Relaxed structures: LaAlO3

Biaxial strain was applied to LaAlO3 in the (110) plane. Positive strain is tensile. The atoms and the rest of the lattice relaxed, so that the only stress is the imposed one.

LaAlO3 (Pm-3m), -3% biaxial strain in the (110) plane, relaxed in PBEsol (VASP):
{"group": "Cmmm", "cell": {"a": 5.173, "b": 5.426, "c": 3.658}, "sites": [["Al", "2a", 0, 0, 0], ["La", "2c", 0, 0.5, 0.5], ["O", "2d", 0, 0, 0.5], ["O", "4e", 0.25, 0.25, 0]]}

LaAlO3 (Pm-3m), -1.5% biaxial strain in the (110) plane, relaxed in PBEsol (VASP):
{"group": "Cmmm", "cell": {"a": 5.253, "b": 5.378, "c": 3.715}, "sites": [["Al", "2a", 0, 0, 0], ["La", "2c", 0, 0.5, 0.5], ["O", "2d", 0, 0, 0.5], ["O", "4e", 0.25, 0.25, 0]]}

LaAlO3 (Pm-3m), +1.5% biaxial strain in the (110) plane, relaxed in PBEsol (VASP):
{"group": "Cmmm", "cell": {"a": 5.292, "b": 5.413, "c": 3.828}, "sites": [["Al", "2a", 0, 0, 0], ["La", "2c", 0, 0.5, 0.5], ["O", "2d", 0, 0, 0.5], ["O", "4e", 0.25, 0.25, 0]]}

LaAlO3 (Pm-3m), +3% biaxial strain in the (110) plane, relaxed in PBEsol (VASP):
{"group": "Cmmm", "cell": {"a": 5.253, "b": 5.493, "c": 3.884}, "sites": [["Al", "2a", 0, 0, 0], ["La", "2c", 0, 0.5, 0.5], ["O", "2d", 0, 0, 0.5], ["O", "4e", 0.25, 0.25, 0]]}

LaAlO3 (Pm-3m), +3% biaxial strain in the (110) plane, other dimensions held, relaxed in PBEsol (VASP):
{"group": "Cmmm", "cell": {"a": 5.333, "b": 5.493, "c": 3.884}, "sites": [["Al", "2a", 0, 0, 0], ["La", "2c", 0, 0.5, 0.5], ["O", "2d", 0, 0, 0.5], ["O", "4e", 0.25, 0.25, 0]]}
